Crystal record: ScAgHfSe4 (Imma)

ScAgHfSe4 was modelled from ScCuHfSe4 (Imma) by replacing Cu by Ag.

The geometry is from r2SCAN (VASP, 520 eV cutoff) under symmetry constraints. Single-point runs followed with the hybrid HSE06 (VASP). Values from PBEsol (VASP) follow a separate relaxation.

Computing times, on virtual CPUs of a shared Intel Xeon server
Method | k-points | One run
r2SCAN (VASP) | 5×5×5 | not given
r2SCAN (GPAW) | 5×5×5 | 62 min on 8 CPUs
PBEsol (VASP) | 5×5×5 | not given
SCAN+rVV10 (VASP) | 5×5×5 | not given
HSE06 (VASP) | 3×3×3 | not given
PBEsol0 (VASP) | 2×2×2 | not given
One run is the wall time to compute the 14-atom cell from scratch, at fixed geometry with those k-points, plus any analysis of its bands, orbitals and charges, which differs between methods. Semilocal runs correct the energies, forces and stresses of PBEsol0 (VASP) for a coarse k-mesh, and a single run's time leaves them out.

The crystal is orthorhombic (Imma). Its primitive cell in extended XYZ format, in Å:
14
Lattice="-3.9319 3.9754 5.6086 3.9319 -3.9754 5.6086 3.9319 3.9754 -5.6086" pbc="T T T"
Sc 0 3.975 0
Sc 0 0 0
Ag 3.932 1.988 1.368
Ag 0 1.988 4.241
Se 0 4.131 2.737
Se 3.932 -0.156 2.871
Se 3.932 3.819 -2.871
Se 0 0.156 8.48
Se 1.834 5.963 0.15
Se 2.098 -1.988 5.459
Se 2.098 1.988 5.758
Se 1.834 1.988 -0.15
Hf 1.966 -1.988 2.804
Hf 1.966 1.988 -2.804

At 0 K, the machine-learned potential MACE-MPA-0+D3(BJ) finds no imaginary vibration at the zone centre.

Property | Method and value
Band gap (eV) | r2SCAN gives 0.65, HSE06 gives 1.12, PBEsol gives 0.12
Formation energy (eV/atom) | r2SCAN gives −1.411, PBEsol gives −1.187
Volume per atom (Å³) | r2SCAN gives 25.05, PBEsol gives 24.23
Harmonic-mean electron mass (m_e) | r2SCAN gives 0.287
Harmonic-mean hole mass (m_e) | r2SCAN gives 0.31

In r2SCAN the gap is direct; the valence edge is mainly Se p and Ag d. The hybrid PBEsol0 in the program VASP disagrees on the band gap, giving 1.72 eV.